Relaxed structures: Sr3P2

In Sr3P2, a fraction x of the P atoms was replaced by As. Every composition used one cell of 10 atoms with 4 of these sites, and the atoms and the lattice relaxed.

Sr3P2 (P-3m1), relaxed in PBEsol (GPAW):
{"group": "P-3m1", "cell": {"a": 5.091, "c": 6.586}, "sites": [["P", "2d", "1/3", "2/3", 0.2155], ["Sr", "1a", 0, 0, 0], ["Sr", "2d", "1/3", "2/3", 0.6862]]}

Sr3AsP (P3m1), relaxed in PBEsol (GPAW):
{"group": "P3m1", "cell": {"a": 5.143, "c": 6.693}, "sites": [["As", "1b", "1/3", "2/3", 0.2129], ["P", "1a", 0, 0, 0.7821], ["Sr", "1a", 0, 0, 0.3206], ["Sr", "1b", "1/3", "2/3", 0.6897], ["Sr", "1c", "2/3", "1/3", 0.9947]]}
